Crystal record: SnSbAsO6 (P312)

This crystal was derived from PbVAsO6 (P312) by replacing Pb by Sn, then replacing V by Sb.

How was it computed?
The geometry is from r2SCAN (500 eV cutoff) under symmetry constraints. Values from the hybrid HSE06 and PBEsol follow a separate relaxation.

Computing times, on virtual CPUs of a shared AMD EPYC server
Method | k-points | One run
r2SCAN | 7×7×7 | 77 s on 1 CPU
PBEsol | 7×7×7 | 43 s on 1 CPU
r2SCAN (second run) | 7×7×7 | 52 s on 1 CPU
HSE06 | 7×7×7 | 54 s on 6 CPUs
HISS | 7×7×7 | 60 s on 6 CPUs
One run is the wall time to compute the 9-atom cell from scratch, at fixed geometry with those k-points, plus any analysis of its bands, orbitals and charges, which differs between methods.

Spin-orbit coupling is left out of the properties listed below, though the crystal holds Sb.

Where are the atoms?
The crystal is trigonal (P312). Its primitive cell in extended XYZ format, in Å:
9
Lattice="5.1056 0 0 -2.5528 4.4216 0 0 0 5.3276" pbc="T T T"
O 1.929 0.09 3.727
O 4.063 1.626 3.727
O 1.666 2.706 3.727
O 3.44 2.706 1.601
O 3.176 0.09 1.601
O 1.042 1.626 1.601
Sb 0 2.948 2.664
As 2.553 1.474 2.664
Sn 0 0 0

What does the calculation predict?
Property | Method and value
Band gap (eV) | r2SCAN gives 1.72, HSE06 gives 2.66, PBEsol gives 1.16
Formation energy (eV/atom) | r2SCAN gives −1.368, HSE06 gives −1.253, PBEsol gives −1.339
Volume per atom (Å³) | r2SCAN gives 13.36, HSE06 gives 13.39, PBEsol gives 13.34
Bulk modulus (GPa) | HSE06 gives 117, PBEsol gives 112
Harmonic-mean electron mass (m_e) | r2SCAN gives 0.340, HSE06 gives 0.343, PBEsol gives 0.323
Harmonic-mean hole mass (m_e) | r2SCAN gives 0.58, HSE06 gives 0.56, PBEsol gives 0.57

In r2SCAN the gap is indirect; the valence edge is mainly O p and Sn s. The hybrid HISS in a DFT program disagrees on the band gap, giving 3.48 eV.

What is known of its stability?
At 0 K, r2SCAN finds no imaginary vibration at the zone centre.